Relaxed structures: Mg3ZnO4

In Mg3ZnO4, one Zn atom in 8 was replaced by Al, Ga or Hg. All runs used one cell of 64 atoms, in which the atoms and the lattice relaxed.

Al substituting for Zn in Mg3ZnO4 (Imm2), 1 in 8, relaxed in r2SCAN:
{"group": "Fmm2", "cell": {"a": 13.935, "b": 16.92, "c": 12.031}, "sites": [["Al", "4a", 0, 0, 0.0423], ["Mg", "8b", 0.25, 0.25, 0.0409], ["Mg", "8c", 0, 0.1249, 0.7084], ["Mg", "8c", 0, 0.1272, 0.2089], ["Mg", "8c", 0, 0.2489, 0.5405], ["Mg", "8d", 0.124, 0, 0.7914], ["Mg", "8d", 0.1248, 0, 0.2891], ["Mg", "16e", 0.1248, 0.1241, 0.4581], ["Mg", "16e", 0.1254, 0.1257, 0.9583], ["Mg", "16e", 0.25, 0.1251, 0.7088], ["O", "4a", 0, 0, 0.1943], ["O", "4a", 0, 0, 0.7088], ["O", "8b", 0.25, 0.25, 0.2082], ["O", "8c", 0, 0.1182, 0.0418], ["O", "8c", 0, 0.1275, 0.5414], ["O", "8c", 0, 0.2495, 0.2066], ["O", "8d", 0.1135, 0, 0.9648], ["O", "8d", 0.1254, 0, 0.4569], ["O", "8d", 0.2496, 0, 0.7097], ["O", "16e", 0.1239, 0.1217, 0.291], ["O", "16e", 0.1241, 0.2491, 0.9595], ["O", "16e", 0.125, 0.1217, 0.7927], ["O", "16e", 0.2497, 0.1266, 0.041], ["Zn", "4a", 0, 0, 0.5425], ["Zn", "8d", 0.2495, 0, 0.5437], ["Zn", "16e", 0.1251, 0.2498, 0.7925]]}

Al substituting for Zn in Mg3ZnO4 (Imm2), 1 in 8, relaxed in PBEsol:
{"group": "Fmm2", "cell": {"a": 13.958, "b": 16.955, "c": 12.047}, "sites": [["Al", "4a", 0, 0, 0.0424], ["Mg", "8b", 0.25, 0.25, 0.0407], ["Mg", "8c", 0, 0.1251, 0.7083], ["Mg", "8c", 0, 0.1273, 0.2092], ["Mg", "8c", 0, 0.2491, 0.5403], ["Mg", "8d", 0.124, 0, 0.7911], ["Mg", "8d", 0.1248, 0, 0.2891], ["Mg", "16e", 0.1247, 0.124, 0.4582], ["Mg", "16e", 0.1256, 0.1256, 0.9582], ["Mg", "16e", 0.25, 0.1253, 0.2088], ["O", "4a", 0, 0, 0.1948], ["O", "4a", 0, 0, 0.7083], ["O", "8b", 0.25, 0.25, 0.2086], ["O", "8c", 0, 0.1181, 0.0418], ["O", "8c", 0, 0.1276, 0.5414], ["O", "8c", 0, 0.2495, 0.207], ["O", "8d", 0.114, 0, 0.9647], ["O", "8d", 0.1254, 0, 0.4574], ["O", "8d", 0.2497, 0, 0.7093], ["O", "16e", 0.124, 0.1217, 0.2911], ["O", "16e", 0.1242, 0.249, 0.9591], ["O", "16e", 0.125, 0.1216, 0.7925], ["O", "16e", 0.2497, 0.1267, 0.041], ["Zn", "4a", 0, 0, 0.5426], ["Zn", "8d", 0.2495, 0, 0.5438], ["Zn", "16e", 0.1251, 0.2498, 0.7926]]}

Ga substituting for Zn in Mg3ZnO4 (Imm2), 1 in 8, relaxed in r2SCAN:
{"group": "Fmm2", "cell": {"a": 13.948, "b": 16.962, "c": 12.042}, "sites": [["Ga", "4a", 0, 0, 0.0423], ["Mg", "8b", 0.25, 0.25, 0.0409], ["Mg", "8c", 0, 0.1251, 0.7083], ["Mg", "8c", 0, 0.1276, 0.2098], ["Mg", "8c", 0, 0.249, 0.5405], ["Mg", "8d", 0.1243, 0, 0.7901], ["Mg", "8d", 0.1255, 0, 0.2902], ["Mg", "16e", 0.1248, 0.1243, 0.4583], ["Mg", "16e", 0.126, 0.1263, 0.9577], ["Mg", "16e", 0.2499, 0.1253, 0.2087], ["O", "4a", 0, 0, 0.2002], ["O", "4a", 0, 0, 0.7085], ["O", "8b", 0.25, 0.25, 0.2083], ["O", "8c", 0, 0.1223, 0.0417], ["O", "8c", 0, 0.1276, 0.5415], ["O", "8c", 0, 0.2498, 0.2072], ["O", "8d", 0.1183, 0, 0.9621], ["O", "8d", 0.1252, 0, 0.4576], ["O", "8d", 0.2498, 0, 0.7092], ["O", "16e", 0.1243, 0.1218, 0.2913], ["O", "16e", 0.1245, 0.2494, 0.9591], ["O", "16e", 0.1251, 0.1218, 0.7922], ["O", "16e", 0.2498, 0.1271, 0.0412], ["Zn", "4a", 0, 0, 0.5424], ["Zn", "8d", 0.2489, 0, 0.5438], ["Zn", "16e", 0.1252, 0.2499, 0.7925]]}

Ga substituting for Zn in Mg3ZnO4 (Imm2), 1 in 8, relaxed in PBEsol:
{"group": "Fmm2", "cell": {"a": 13.971, "b": 16.999, "c": 12.057}, "sites": [["Ga", "4a", 0, 0, 0.0424], ["Mg", "8b", 0.25, 0.25, 0.0408], ["Mg", "8c", 0, 0.1252, 0.7083], ["Mg", "8c", 0, 0.1277, 0.21], ["Mg", "8c", 0, 0.249, 0.5403], ["Mg", "8d", 0.1244, 0, 0.7898], ["Mg", "8d", 0.1255, 0, 0.2902], ["Mg", "16e", 0.1248, 0.1242, 0.4584], ["Mg", "16e", 0.1261, 0.1262, 0.9577], ["Mg", "16e", 0.2499, 0.1254, 0.2087], ["O", "4a", 0, 0, 0.2005], ["O", "4a", 0, 0, 0.708], ["O", "8b", 0.25, 0.25, 0.2087], ["O", "8c", 0, 0.1223, 0.0417], ["O", "8c", 0, 0.1277, 0.5414], ["O", "8c", 0, 0.2498, 0.2076], ["O", "8d", 0.1187, 0, 0.9622], ["O", "8d", 0.1252, 0, 0.458], ["O", "8d", 0.2498, 0, 0.7089], ["O", "16e", 0.1243, 0.1217, 0.2914], ["O", "16e", 0.1245, 0.2494, 0.9587], ["O", "16e", 0.1251, 0.1217, 0.792], ["O", "16e", 0.2499, 0.1271, 0.0412], ["Zn", "4a", 0, 0, 0.5425], ["Zn", "8d", 0.2489, 0, 0.544], ["Zn", "16e", 0.1252, 0.2498, 0.7926]]}

Hg substituting for Zn in Mg3ZnO4 (Imm2), 1 in 8, relaxed in r2SCAN:
{"group": "Fmm2", "cell": {"a": 13.978, "b": 17.061, "c": 12.073}, "sites": [["Hg", "4a", 0, 0, 0.0418], ["Mg", "8b", 0.25, 0.25, 0.0409], ["Mg", "8c", 0, 0.1258, 0.7082], ["Mg", "8c", 0, 0.126, 0.2125], ["Mg", "8c", 0, 0.2487, 0.5405], ["Mg", "8d", 0.1263, 0, 0.786], ["Mg", "8d", 0.1274, 0, 0.2946], ["Mg", "16e", 0.125, 0.1253, 0.459], ["Mg", "16e", 0.1278, 0.1259, 0.9562], ["Mg", "16e", 0.2498, 0.126, 0.2081], ["O", "4a", 0, 0, 0.2274], ["O", "4a", 0, 0, 0.7079], ["O", "8b", 0.25, 0.25, 0.2086], ["O", "8c", 0, 0.1281, 0.5416], ["O", "8c", 0, 0.1329, 0.0415], ["O", "8c", 0, 0.2498, 0.2092], ["O", "8d", 0.1239, 0, 0.4605], ["O", "8d", 0.1401, 0, 0.9484], ["O", "8d", 0.249, 0, 0.2071], ["O", "16e", 0.1248, 0.1229, 0.7897], ["O", "16e", 0.1254, 0.2499, 0.458], ["O", "16e", 0.1263, 0.1229, 0.2926], ["O", "16e", 0.2494, 0.1289, 0.5422], ["Zn", "4a", 0, 0, 0.5427], ["Zn", "8d", 0.2465, 0, 0.5439], ["Zn", "16e", 0.1253, 0.2499, 0.2925]]}

Hg substituting for Zn in Mg3ZnO4 (Imm2), 1 in 8, relaxed in PBEsol:
{"group": "Fmm2", "cell": {"a": 14.004, "b": 17.092, "c": 12.081}, "sites": [["Hg", "4a", 0, 0, 0.0415], ["Mg", "8b", 0.25, 0.25, 0.0407], ["Mg", "8c", 0, 0.1259, 0.7083], ["Mg", "8c", 0, 0.126, 0.2123], ["Mg", "8c", 0, 0.2487, 0.5402], ["Mg", "8d", 0.1261, 0, 0.7859], ["Mg", "8d", 0.1275, 0, 0.2942], ["Mg", "16e", 0.125, 0.1252, 0.4591], ["Mg", "16e", 0.1277, 0.1257, 0.9564], ["Mg", "16e", 0.2498, 0.1261, 0.2082], ["O", "4a", 0, 0, 0.2266], ["O", "4a", 0, 0, 0.7076], ["O", "8b", 0.25, 0.25, 0.2091], ["O", "8c", 0, 0.1282, 0.5416], ["O", "8c", 0, 0.1329, 0.0414], ["O", "8c", 0, 0.2498, 0.2095], ["O", "8d", 0.1238, 0, 0.4608], ["O", "8d", 0.1402, 0, 0.949], ["O", "8d", 0.2491, 0, 0.2068], ["O", "16e", 0.1248, 0.1228, 0.7898], ["O", "16e", 0.1253, 0.2499, 0.4577], ["O", "16e", 0.1263, 0.1227, 0.2925], ["O", "16e", 0.2493, 0.129, 0.5422], ["Zn", "4a", 0, 0, 0.5429], ["Zn", "8d", 0.2463, 0, 0.5441], ["Zn", "16e", 0.1253, 0.2499, 0.2926]]}

Hg substituting for Zn in Mg3ZnO4 (Imm2), 1 in 8, relaxed in HSE06:
{"group": "Fmm2", "cell": {"a": 13.978, "b": 17.073, "c": 12.078}, "sites": [["Hg", "4a", 0, 0, 0.0422], ["Mg", "8b", 0.25, 0.25, 0.041], ["Mg", "8c", 0, 0.1257, 0.7083], ["Mg", "8c", 0, 0.1262, 0.2122], ["Mg", "8c", 0, 0.2487, 0.5406], ["Mg", "8d", 0.1263, 0, 0.7865], ["Mg", "8d", 0.1272, 0, 0.2945], ["Mg", "16e", 0.1251, 0.1254, 0.4589], ["Mg", "16e", 0.1276, 0.1261, 0.9563], ["Mg", "16e", 0.2498, 0.1259, 0.208], ["O", "4a", 0, 0, 0.2263], ["O", "4a", 0, 0, 0.7081], ["O", "8b", 0.25, 0.25, 0.2084], ["O", "8c", 0, 0.1281, 0.5416], ["O", "8c", 0, 0.1329, 0.0415], ["O", "8c", 0, 0.25, 0.2092], ["O", "8d", 0.1239, 0, 0.4603], ["O", "8d", 0.1388, 0, 0.9491], ["O", "8d", 0.2491, 0, 0.2072], ["O", "16e", 0.1249, 0.1228, 0.7899], ["O", "16e", 0.1254, 0.2498, 0.458], ["O", "16e", 0.1262, 0.1228, 0.2925], ["O", "16e", 0.2495, 0.1288, 0.5421], ["Zn", "4a", 0, 0, 0.5428], ["Zn", "8d", 0.2467, 0, 0.5435], ["Zn", "16e", 0.1253, 0.25, 0.2924]]}
